Relaxed structures: Ca3Al4Sn2

One point defect at a time was put into Ca3Al4Sn2: Al vacancy (9-fold site); Ca-on-Sn antisite. The perfect cell has 54 atoms. Its lattice was held, and the atoms relaxed.

Ca3Al4Sn2 (P31m), relaxed in r2SCAN:
{"group": "P31m", "cell": {"a": 7.372, "c": 4.545}, "sites": [["Al", "1a", 0, 0, 0.0005], ["Al", "3c", 0, 0.7722, 0.4998], ["Ca", "3c", 0, 0.414, 0.9999], ["Sn", "2b", "1/3", "2/3", 0.5003]]}

Ca3Al4Sn2 (P31m), relaxed in PBEsol:
{"group": "P31m", "cell": {"a": 7.316, "c": 4.505}, "sites": [["Al", "1a", 0, 0, 0.0005], ["Al", "3c", 0, 0.7699, 0.4998], ["Ca", "3c", 0, 0.4136, 0.9999], ["Sn", "2b", "1/3", "2/3", 0.5003]]}

Ca3Al4Sn2 (P31m), relaxed in r2SCAN+D3(BJ)-ATM:
{"group": "P31m", "cell": {"a": 7.332, "c": 4.522}, "sites": [["Al", "1a", 0, 0, 0.0005], ["Al", "3c", 0, 0.7719, 0.4998], ["Ca", "3c", 0, 0.4141, 0.9999], ["Sn", "2b", "1/3", "2/3", 0.5002]]}

A neutral Al vacancy (9-fold site) in Ca3Al4Sn2 (P31m), 54-atom cell, relaxed in r2SCAN:
{"group": "R3m", "cell": {"a": 12.769, "c": 27.268}, "sites": [["Al", "3a", 0, 0, 0.1705], ["Al", "3a", 0, 0, 0.334], ["Al", "3a", 0, 0, 0.4995], ["Al", "3a", 0, 0, 0.666], ["Al", "3a", 0, 0, 0.83], ["Al", "9b", 0.1491, 0.0746, 0.0872], ["Al", "9b", 0.1492, 0.0746, 0.9128], ["Al", "9b", 0.1523, 0.0762, 0.5833], ["Al", "9b", 0.1533, 0.0766, 0.7489], ["Al", "9b", 0.1545, 0.0772, 0.4159], ["Al", "9b", 0.1556, 0.0778, 0.2522], ["Ca", "9b", 0.0566, 0.5283, 0.8348], ["Ca", "9b", 0.0569, 0.5285, 0.3335], ["Ca", "9b", 0.0573, 0.5287, 0.0001], ["Ca", "9b", 0.0574, 0.5287, 0.4994], ["Ca", "9b", 0.0577, 0.5288, 0.1658], ["Ca", "9b", 0.0912, 0.5456, 0.6665], ["Sn", "18c", 0.0002, 0.331, 0.9172], ["Sn", "18c", 0.0016, 0.3369, 0.7494]]}

A neutral Al vacancy (9-fold site) in Ca3Al4Sn2 (P31m), 54-atom cell, relaxed in PBEsol:
{"group": "R3m", "cell": {"a": 12.671, "c": 27.031}, "sites": [["Al", "3a", 0, 0, 0.1703], ["Al", "3a", 0, 0, 0.3338], ["Al", "3a", 0, 0, 0.4996], ["Al", "3a", 0, 0, 0.666], ["Al", "3a", 0, 0, 0.8303], ["Al", "9b", 0.15, 0.075, 0.0865], ["Al", "9b", 0.1501, 0.075, 0.9136], ["Al", "9b", 0.1538, 0.0769, 0.5833], ["Al", "9b", 0.1548, 0.0774, 0.7489], ["Al", "9b", 0.1556, 0.0778, 0.4157], ["Al", "9b", 0.1569, 0.0784, 0.2522], ["Ca", "9b", 0.0569, 0.5284, 0.8348], ["Ca", "9b", 0.0575, 0.5287, 0.4994], ["Ca", "9b", 0.0575, 0.5288, 0.3335], ["Ca", "9b", 0.0577, 0.5288, 0.0001], ["Ca", "9b", 0.0579, 0.529, 0.1657], ["Ca", "9b", 0.0906, 0.5453, 0.6665], ["Sn", "18c", 0.0001, 0.3309, 0.9172], ["Sn", "18c", 0.0017, 0.3369, 0.7493]]}

A neutral Al vacancy (9-fold site) in Ca3Al4Sn2 (P31m), 54-atom cell, relaxed in r2SCAN+D3(BJ)-ATM:
{"group": "R3m", "cell": {"a": 12.699, "c": 27.132}, "sites": [["Al", "3a", 0, 0, 0.1704], ["Al", "3a", 0, 0, 0.334], ["Al", "3a", 0, 0, 0.4995], ["Al", "3a", 0, 0, 0.666], ["Al", "3a", 0, 0, 0.8301], ["Al", "9b", 0.1494, 0.0747, 0.087], ["Al", "9b", 0.1495, 0.0747, 0.913], ["Al", "9b", 0.1526, 0.0763, 0.5833], ["Al", "9b", 0.1535, 0.0767, 0.7489], ["Al", "9b", 0.1546, 0.0773, 0.4158], ["Al", "9b", 0.1557, 0.0778, 0.2522], ["Ca", "9b", 0.0566, 0.5283, 0.8348], ["Ca", "9b", 0.0568, 0.5284, 0.3335], ["Ca", "9b", 0.0573, 0.5286, 0.0001], ["Ca", "9b", 0.0574, 0.5287, 0.4994], ["Ca", "9b", 0.0577, 0.5288, 0.1658], ["Ca", "9b", 0.0913, 0.5456, 0.6665], ["Sn", "18c", 0.0002, 0.3311, 0.9172], ["Sn", "18c", 0.0015, 0.3368, 0.7494]]}

A neutral Ca-on-Sn antisite in Ca3Al4Sn2 (P31m), 54-atom cell, relaxed in r2SCAN:
{"group": "R3", "cell": {"a": 12.769, "c": 27.268}, "sites": [["Al", "9b", 0.0046, 0.6681, 0.8325], ["Al", "9b", 0.0058, 0.6686, 0.0011], ["Al", "9b", 0.1474, 0.7505, 0.2503], ["Al", "9b", 0.1502, 0.738, 0.9169], ["Al", "9b", 0.1502, 0.7417, 0.416], ["Al", "9b", 0.1519, 0.7441, 0.0841], ["Al", "9b", 0.1522, 0.7407, 0.75], ["Al", "9b", 0.1522, 0.7402, 0.5832], ["Ca", "3a", 0, 0, 0.5821], ["Ca", "9b", 0.0531, 0.1934, 0.3347], ["Ca", "9b", 0.0536, 0.1928, 0.1679], ["Ca", "9b", 0.059, 0.1944, 0.9997], ["Ca", "9b", 0.0592, 0.1946, 0.8316], ["Ca", "9b", 0.0653, 0.2104, 0.4972], ["Ca", "9b", 0.0663, 0.2091, 0.6686], ["Sn", "3a", 0, 0, 0.0836], ["Sn", "3a", 0, 0, 0.2515], ["Sn", "3a", 0, 0, 0.4219], ["Sn", "3a", 0, 0, 0.7447], ["Sn", "3a", 0, 0, 0.9155], ["Sn", "9b", 0.0034, 0.3336, 0.5833], ["Sn", "9b", 0.0037, 0.3365, 0.7499]]}

A neutral Ca-on-Sn antisite in Ca3Al4Sn2 (P31m), 54-atom cell, relaxed in PBEsol:
{"group": "R3", "cell": {"a": 12.671, "c": 27.031}, "sites": [["Al", "9b", 0.0048, 0.6685, 0.8325], ["Al", "9b", 0.0062, 0.6687, 0.001], ["Al", "9b", 0.1481, 0.7515, 0.2503], ["Al", "9b", 0.1523, 0.7432, 0.416], ["Al", "9b", 0.1527, 0.7398, 0.9168], ["Al", "9b", 0.1533, 0.7406, 0.5833], ["Al", "9b", 0.1535, 0.7414, 0.7499], ["Al", "9b", 0.1536, 0.7447, 0.0843], ["Ca", "3a", 0, 0, 0.5823], ["Ca", "9b", 0.0532, 0.1933, 0.3346], ["Ca", "9b", 0.0542, 0.193, 0.1677], ["Ca", "9b", 0.0591, 0.1945, 0.8317], ["Ca", "9b", 0.0592, 0.1946, 0.9998], ["Ca", "9b", 0.0655, 0.2099, 0.4975], ["Ca", "9b", 0.0666, 0.2088, 0.6684], ["Sn", "3a", 0, 0, 0.0835], ["Sn", "3a", 0, 0, 0.2513], ["Sn", "3a", 0, 0, 0.4217], ["Sn", "3a", 0, 0, 0.7449], ["Sn", "3a", 0, 0, 0.9156], ["Sn", "9b", 0.0032, 0.3342, 0.5833], ["Sn", "9b", 0.0033, 0.3361, 0.7499]]}

A neutral Ca-on-Sn antisite in Ca3Al4Sn2 (P31m), 54-atom cell, relaxed in r2SCAN+D3(BJ)-ATM:
{"group": "R3", "cell": {"a": 12.699, "c": 27.132}, "sites": [["Al", "9b", 0.0047, 0.6681, 0.8325], ["Al", "9b", 0.0058, 0.6687, 0.0011], ["Al", "9b", 0.1475, 0.7506, 0.2503], ["Al", "9b", 0.1505, 0.7419, 0.416], ["Al", "9b", 0.1507, 0.7385, 0.9169], ["Al", "9b", 0.1522, 0.7443, 0.0841], ["Al", "9b", 0.1523, 0.7402, 0.5833], ["Al", "9b", 0.1524, 0.7409, 0.75], ["Ca", "3a", 0, 0, 0.5819], ["Ca", "9b", 0.0531, 0.1933, 0.3347], ["Ca", "9b", 0.0535, 0.1927, 0.1678], ["Ca", "9b", 0.0589, 0.1944, 0.9997], ["Ca", "9b", 0.0591, 0.1946, 0.8317], ["Ca", "9b", 0.0652, 0.21, 0.4973], ["Ca", "9b", 0.066, 0.2085, 0.6685], ["Sn", "3a", 0, 0, 0.0836], ["Sn", "3a", 0, 0, 0.2514], ["Sn", "3a", 0, 0, 0.4218], ["Sn", "3a", 0, 0, 0.7449], ["Sn", "3a", 0, 0, 0.9155], ["Sn", "9b", 0.0034, 0.3336, 0.5833], ["Sn", "9b", 0.0035, 0.3363, 0.7499]]}
